Relaxed structures: SnGeSi6

The Ge and Sn atoms of SnGeSi6 were arranged in different patterns on the sites that they share. All patterns used one cell of 24 atoms with 6 of these sites, and the atoms and the lattice relaxed.

SnGeSi6 (P1), relaxed in PBE (VASP):
24
Lattice="6.9277 0.0025 -3.9917 -1.15 6.5201 5.9831 1.141 -6.5154 5.9763" pbc="T T T"
Si 5.806 -0.783 -1.997
Si 5.877 1.579 -1.997
Si 4.615 -1.46 -0.004
Si 2.278 -0.839 -0.002
Si 2.199 1.518 -0.002
Si 1.154 -1.634 1.991
Si 5.803 -0.782 1.989
Si 5.874 1.581 1.99
Sn 3.465 2.454 1.991
Sn 4.609 -4.063 3.981
Si 4.612 -1.459 3.982
Si 2.275 -0.837 3.985
Si 2.196 1.519 3.984
Ge -0.002 2.441 3.988
Si 0.007 4.884 3.988
Ge 1.142 -4.076 5.978
Si 1.151 -1.633 5.978
Si 5.8 -0.78 5.976
Si 5.871 1.582 5.976
Sn 3.462 2.456 5.978
Si 4.609 -1.457 7.969
Si 2.272 -0.836 7.971
Si 2.193 1.521 7.971
Ge -0.005 2.443 7.975

SnGeSi6 (P1), P1 order with 67% unlike pairs, relaxed in PBE (VASP):
24
Lattice="6.9221 -0.0028 -4.0007 -1.1611 6.5249 5.9913 1.142 -6.5157 5.9775" pbc="T T T"
Si 5.687 -0.868 -2.034
Si 4.499 -1.469 -0.013
Si 2.175 -0.816 0.03
Si 2.162 1.547 0.113
Si 1.051 -1.68 1.998
Si 5.653 -0.81 2.003
Ge 3.347 2.415 1.996
Si 5.59 1.551 2.071
Si 6.849 -5.028 3.841
Si 2.252 1.493 3.905
Sn 4.463 -4.133 3.975
Si 4.509 -1.54 3.991
Si 2.2 -0.869 3.974
Sn -0.118 2.418 3.988
Ge 1.081 -4.076 5.971
Si 1.031 -1.62 5.975
Si 5.657 -0.814 5.995
Si 5.766 1.554 6.014
Sn 3.377 2.461 5.979
Si 2.052 1.496 7.931
Si 4.488 -1.635 7.971
Si 2.175 -0.857 7.961
Ge -0.163 2.394 7.992
Si 1.034 -1.513 9.976

SnGeSi6 (P1), P1 order with 56% unlike pairs, relaxed in PBE (VASP):
24
Lattice="6.9162 -0.0009 -3.9938 -1.1543 6.5247 5.9879 1.1487 -6.5219 5.9838" pbc="T T T"
Si 5.662 -0.803 -2.019
Si 4.497 -1.473 -0.013
Si 2.18 -0.806 -0.004
Si 1.038 -1.627 1.982
Si 5.667 -0.881 2.024
Sn 3.369 2.427 1.983
Si 5.727 1.474 2.126
Si 6.744 -4.973 3.874
Ge 4.475 -4.135 3.974
Si 4.509 -1.677 3.997
Si 2.203 -0.939 3.99
Si 2.198 1.407 3.985
Sn -0.137 2.392 3.988
Si 3.303 -4.971 5.909
Ge 1.052 -4.106 5.967
Si 1.044 -1.657 5.99
Si 5.667 -0.811 5.97
Si 5.751 1.567 5.98
Sn 3.358 2.454 5.999
Si 4.493 -1.499 7.974
Si 2.173 -0.808 7.98
Ge -0.091 2.441 8.016
Si 2.136 1.567 8.052
Si 1.048 -1.543 9.98
